Computed properties of Mg4ZrZn5 (P4/mmm)

The starting structure is a calculated one from the Alexandria database (agm006117846).

r2SCAN: meta-GGA DFT (our DFT code), gave the structure
PBEsol: plane-wave DFT (our DFT code), relaxed for itself
PET-OMat-S: machine-learned potential, relaxed for itself

Computing times, on virtual CPUs of a shared Intel Xeon server
Method | k-points | One run
r2SCAN (our DFT code) | 10×10×2 | 89 s on 2 CPUs
r2SCAN (VASP) | 10×10×2 | not given
PBEsol (our DFT code) | 10×10×2 | 1.7 min on 1 CPU
TASK (VASP) | 10×10×2 | not given
r2SCAN+D3(BJ) (our DFT code) | 10×10×2 | 1.8 min on 1 CPU
HSE06 (our DFT code) | 10×10×2 | 2.3 min on 6 CPUs
PET-OMat-S | n/a | under 1 s on 1 CPU
One run is the wall time to compute the 10-atom cell from scratch, at fixed geometry with those k-points, plus any analysis of its bands, orbitals and charges, which differs between methods.

The density of states is a broadened average over interpolated bands, and can be 20% or more from the value at the Fermi level itself.

data_Mg4ZrZn5
_symmetry_space_group_name_H-M 'P4/mmm'
_symmetry_Int_Tables_number 123
_cell_length_a 3.225
_cell_length_b 3.225
_cell_length_c 16.749
_cell_angle_alpha 90
_cell_angle_beta 90
_cell_angle_gamma 90
loop_
_atom_site_label
_atom_site_fract_x
_atom_site_fract_y
_atom_site_fract_z
Mg1 0 0 0.2048
Mg2 0 0 0.4018
Zn1 0.5 0.5 0.5
Zn2 0.5 0.5 0.1071
Zn3 0.5 0.5 0.3029
Zr1 0 0 0

Property | r2SCAN | PBEsol | PET-OMat-S
Formation energy (eV/atom) | −0.134 | −0.120 | −0.132
Volume per atom (Å³) | 17.42 | 17.21 | 18.01
Bulk modulus (GPa) | n/a | 66 | 58
Density of states at E_F (states/eV per atom) | 0.30 | 0.33 | n/a
Highest phonon at Γ (cm⁻¹) | n/a | 245 | 224

It has no band gap in r2SCAN, and the states at the Fermi level are mainly Zr d and Zn p. It has none in HSE06 either. With 13×13×3 k-points in place of 10×10×2, r2SCAN gives a density of states at E_F of 0.33 states/eV per atom.

At 0 K, PBEsol finds no imaginary vibration at the zone centre, though PET-OMat-S finds it unstable, with imaginary vibration in a supercell of 40 atoms (down to 31i cm⁻¹).